Relaxed structures: RbSnBr3

In RbSnBr3, every Sn atom was replaced by Ge, Hg or Pb. Each began in the structure of RbSnBr3, and the atoms and the lattice relaxed within its symmetry.

RbGeBr3 (Pm-3m), unstable to distortion according to a learned potential, relaxed in PBE (GPAW):
{"group": "Pm-3m", "cell": {"a": 5.564}, "sites": [["Br", "3c", 0, 0.5, 0.5], ["Ge", "1b", 0.5, 0.5, 0.5], ["Rb", "1a", 0, 0, 0]]}

RbPbBr3 (Pm-3m), unstable to distortion according to a learned potential, relaxed in PBE (GPAW):
{"group": "Pm-3m", "cell": {"a": 5.975}, "sites": [["Br", "3c", 0, 0.5, 0.5], ["Pb", "1b", 0.5, 0.5, 0.5], ["Rb", "1a", 0, 0, 0]]}

RbGeBr3 (Pm-3m), held on the lattice of RbSnBr3, relaxed in PBE (GPAW):
{"group": "Pm-3m", "cell": {"a": 5.879}, "sites": [["Br", "3c", 0, 0.5, 0.5], ["Ge", "1b", 0.5, 0.5, 0.5], ["Rb", "1a", 0, 0, 0]]}
